Relaxed structures: FeTe2

Films of FeTe2 with (010) faces were cut to different thicknesses. Each has the bulk's composition, and bare surfaces. The in-plane lattice was held at the bulk's, and all atoms relaxed.

The (010) surface of FeTe2 (Pnnm), 6.3 Å film, relaxed in PBE (GPAW) (doubtful):
6
Lattice="3.8898 0 0 0 5.2457 0 0 0 17.8619" pbc="T T F"
Te 0 3.954 6.403
Fe 1.945 2.703 7.507
Te 0 1.211 8.169
Te 1.945 3.834 9.693
Fe 0 0.081 10.355
Te 1.945 1.331 11.459

The (010) surface of FeTe2 (Pnnm), 9.4 Å film, relaxed in PBE (GPAW) (doubtful):
9
Lattice="3.8898 0 0 0 5.2457 0 0 0 20.989" pbc="T T F"
Te 0 3.904 6.413
Fe 1.945 2.671 7.489
Te 0 1.156 8.18
Te 1.945 3.817 9.633
Fe 0 0 10.495
Te 1.945 1.429 11.356
Te 0 4.089 12.809
Fe 1.945 2.574 13.5
Te 0 1.342 14.576

The (010) surface of FeTe2 (Pnnm), 12.5 Å film, relaxed in PBE (GPAW) (doubtful):
12
Lattice="3.8898 0 0 0 5.2457 0 0 0 24.1162" pbc="T T F"
Te 0 3.939 6.404
Fe 1.945 2.694 7.485
Te 0 1.191 8.18
Te 1.945 3.835 9.626
Fe 0 0.004 10.489
Te 1.945 1.451 11.365
Te 0 4.074 12.751
Fe 1.945 2.627 13.627
Te 0 1.212 14.49
Te 1.945 3.814 15.936
Fe 0 0.071 16.631
Te 1.945 1.316 17.712

The (010) surface of FeTe2 (Pnnm), 15.6 Å film, relaxed in PBE (GPAW) (doubtful):
15
Lattice="3.8898 0 0 0 5.2457 0 0 0 27.2433" pbc="T T F"
Te 0 3.925 6.404
Fe 1.945 2.68 7.486
Te 0 1.177 8.178
Te 1.945 3.823 9.626
Fe 0 5.236 10.492
Te 1.945 1.435 11.363
Te 0 4.059 12.748
Fe 1.945 2.623 13.622
Te 0 1.187 14.495
Te 1.945 3.811 15.881
Fe 0 0.01 16.751
Te 1.945 1.423 17.617
Te 0 4.069 19.065
Fe 1.945 2.566 19.757
Te 0 1.321 20.839
